Relaxed structures: Ba2Sr3Pd

In Ba2Sr3Pd, a fraction x of the Pd atoms was replaced by Pt. Every composition used one cell of 12 atoms with 2 of these sites, and the atoms and the lattice relaxed.

Ba2Sr3Pd (C2/m), relaxed in r2SCAN (our DFT code):
{"group": "C2/m", "cell": {"a": 7.531, "b": 22.542, "c": 4.508, "beta": 126.76}, "sites": [["Ba", "4g", 0, 0.1956, 0], ["Pd", "2d", 0, 0.5, 0.5], ["Sr", "2a", 0, 0, 0], ["Sr", "4g", 0, 0.4089, 0]]}

Ba2Sr3Pd (started in C2/m), relaxed in PBEsol (our DFT code) (doubtful: it relaxed to a cell whose proportions differ from the given one's by over 8%):
{"group": "Immm", "cell": {"a": 4.389, "b": 5.937, "c": 21.788}, "sites": [["Ba", "4i", 0, 0, 0.1964], ["Pd", "2d", 0, 0.5, 0], ["Sr", "2a", 0, 0, 0], ["Sr", "4i", 0, 0, 0.4065]]}

Ba2Sr3Pd (C2/m), relaxed in HISS (our DFT code):
{"group": "C2/m", "cell": {"a": 7.61, "b": 22.732, "c": 4.544, "beta": 126.65}, "sites": [["Ba", "4g", 0, 0.1958, 0], ["Pd", "2d", 0, 0.5, 0.5], ["Sr", "2a", 0, 0, 0], ["Sr", "4g", 0, 0.4085, 0]]}

Ba2Sr3Pd (C2/m), relaxed in HSE06 (our DFT code):
{"group": "C2/m", "cell": {"a": 7.584, "b": 22.635, "c": 4.53, "beta": 126.66}, "sites": [["Ba", "4g", 0, 0.1957, 0], ["Pd", "2d", 0, 0.5, 0.5], ["Sr", "2a", 0, 0, 0], ["Sr", "4g", 0, 0.4085, 0]]}

Ba2Sr3Pd (C2/m), relaxed in WC (SIESTA):
{"group": "C2/m", "cell": {"a": 7.225, "b": 20.928, "c": 4.299, "beta": 126.5}, "sites": [["Ba", "4g", 0, 0.1968, 0], ["Pd", "2d", 0, 0.5, 0.5], ["Sr", "2a", 0, 0, 0], ["Sr", "4g", 0, 0.4026, 0]]}

Ba4Sr6PdPt (C2/m), relaxed in PBEsol (our DFT code) (doubtful: it relaxed to a cell whose proportions differ from the given one's by over 8%):
{"group": "C2/m", "cell": {"a": 7.367, "b": 21.83, "c": 7.368, "beta": 106.92}, "sites": [["Ba", "8j", 0.2468, 0.3034, 0.7516], ["Pd", "2b", 0, 0.5, 0], ["Pt", "2c", 0, 0, 0.5], ["Sr", "4i", 0.249, 0, 0.2516], ["Sr", "8j", 0.2468, 0.0925, 0.747]]}

Ba4Sr6PdPt (C2/m), relaxed in HISS (our DFT code):
{"group": "C2/m", "cell": {"a": 7.576, "b": 22.775, "c": 7.577, "beta": 106.44}, "sites": [["Ba", "8j", 0.2454, 0.3042, 0.7521], ["Pd", "2b", 0, 0.5, 0], ["Pt", "2c", 0, 0, 0.5], ["Sr", "4i", 0.2486, 0, 0.2526], ["Sr", "8j", 0.2451, 0.0901, 0.7456]]}

Ba4Sr6PdPt (C2/m), relaxed in HSE06 (our DFT code):
{"group": "C2/m", "cell": {"a": 7.554, "b": 22.677, "c": 7.555, "beta": 106.44}, "sites": [["Ba", "8j", 0.2458, 0.1957, 0.252], ["Pd", "2c", 0, 0, 0.5], ["Pt", "2b", 0, 0.5, 0], ["Sr", "4i", 0.2487, 0.5, 0.7523], ["Sr", "8j", 0.2455, 0.4097, 0.2459]]}

Ba4Sr6PdPt (C2/m), relaxed in WC (SIESTA):
{"group": "C2/m", "cell": {"a": 7.22, "b": 21.002, "c": 7.218, "beta": 106.29}, "sites": [["Ba", "8j", 0.2383, 0.3033, 0.7535], ["Pd", "2b", 0, 0.5, 0], ["Pt", "2c", 0, 0, 0.5], ["Sr", "4i", 0.2472, 0.5, 0.7473], ["Sr", "8j", 0.2436, 0.0963, 0.748]]}

Ba2Sr3Pt (C2/m), relaxed in r2SCAN (our DFT code):
{"group": "C2/m", "cell": {"a": 7.482, "b": 22.651, "c": 4.491, "beta": 126.88}, "sites": [["Ba", "4g", 0, 0.196, 0], ["Pt", "2d", 0, 0.5, 0.5], ["Sr", "2a", 0, 0, 0], ["Sr", "4g", 0, 0.4111, 0]]}

Ba2Sr3Pt (started in C2/m), relaxed in PBEsol (our DFT code) (doubtful: it relaxed to a cell whose proportions differ from the given one's by over 8%):
{"group": "Immm", "cell": {"a": 4.386, "b": 5.898, "c": 21.885}, "sites": [["Ba", "4i", 0, 0, 0.197], ["Pt", "2d", 0, 0.5, 0], ["Sr", "2a", 0, 0, 0], ["Sr", "4i", 0, 0, 0.4087]]}

Ba2Sr3Pt (C2/m), relaxed in HISS (our DFT code):
{"group": "C2/m", "cell": {"a": 7.537, "b": 22.856, "c": 4.529, "beta": 126.93}, "sites": [["Ba", "4g", 0, 0.1958, 0], ["Pt", "2d", 0, 0.5, 0.5], ["Sr", "2a", 0, 0, 0], ["Sr", "4g", 0, 0.4115, 0]]}

Ba2Sr3Pt (started in C2/m), relaxed in WC (SIESTA):
{"group": "Immm", "cell": {"a": 4.344, "b": 5.767, "c": 21.019}, "sites": [["Ba", "4i", 0, 0, 0.1965], ["Pt", "2d", 0, 0.5, 0], ["Sr", "2a", 0, 0, 0], ["Sr", "4i", 0, 0, 0.4048]]}
